Computed properties of Cs2PtF4Cl2 (I4/mmm)

The starting structure is a calculated one, made by putting other elements into a structure from the Materials Project or the Crystallography Open Database and relaxing it with the learned potential PET-OMat.

We optimised the atoms and lattice with plane-wave r2SCAN in our DFT code, keeping the symmetry. We then ran the hybrid HSE06 (our DFT code) on the result. For comparison we relaxed it with PBEsol (our DFT code) and r2SCAN+SOC (our DFT code).

Computing times, on virtual CPUs of a shared AMD EPYC server
Method | k-points | One run
r2SCAN (our DFT code) | 5×5×5 | 30 s on 1 CPU
PBEsol (our DFT code) | 5×5×5 | 23 s on 1 CPU
MGGAC (VASP) | 5×5×5 | not given
r2SCAN+SOC (our DFT code) | 5×5×5 | 42 s on 2 CPUs
HSE06 (our DFT code) | 3×3×3 | 48 s on 1 CPU
MN12-SX (VASP) | 3×3×3 | not given
One run is the wall time to compute the 9-atom cell from scratch, at fixed geometry with those k-points, plus any analysis of its bands, orbitals and charges, which differs between methods.

data_Cs2PtF4Cl2
_symmetry_space_group_name_H-M 'I4/mmm'
_symmetry_Int_Tables_number 139
_cell_length_a 7.055
_cell_length_b 7.055
_cell_length_c 8.31
_cell_angle_alpha 90
_cell_angle_beta 90
_cell_angle_gamma 90
loop_
_atom_site_label
_atom_site_fract_x
_atom_site_fract_y
_atom_site_fract_z
F1 0.1962 0.1962 0
Cl1 0 0 0.2788
Cs1 0 0.5 0.25
Pt1 0 0 0

Property | r2SCAN | HSE06 | PBEsol | r2SCAN+SOC
Band gap (eV) | 2.37 | 3.59 | 2.02 | 2.14
Formation energy (eV/atom) | −2.096 | n/a | −1.898 | −2.107
Volume per atom (Å³) | 22.98 | n/a | 22.80 | 23.01
Mean static permittivity | 6.0 | n/a | n/a | n/a
Bulk modulus (GPa) | n/a | n/a | 13 | n/a
Harmonic-mean electron mass (m_e) | 0.897 | n/a | 0.975 | 0.934
Harmonic-mean hole mass (m_e) | 2.52 | n/a | 2.45 | 3.24
Long-wavelength refractive index | 1.64 | n/a | 1.67 | n/a
Shear modulus (GPa) | n/a | n/a | 7 | n/a

In r2SCAN the gap is direct; the valence edge is mainly Cl p and Pt d; the conduction edge is mainly Pt d and Cl p. Local-orbital WC in the program SIESTA disagrees on the volume per atom, giving 21.05 Å³.

At 0 K, r2SCAN finds no imaginary vibration at the zone centre.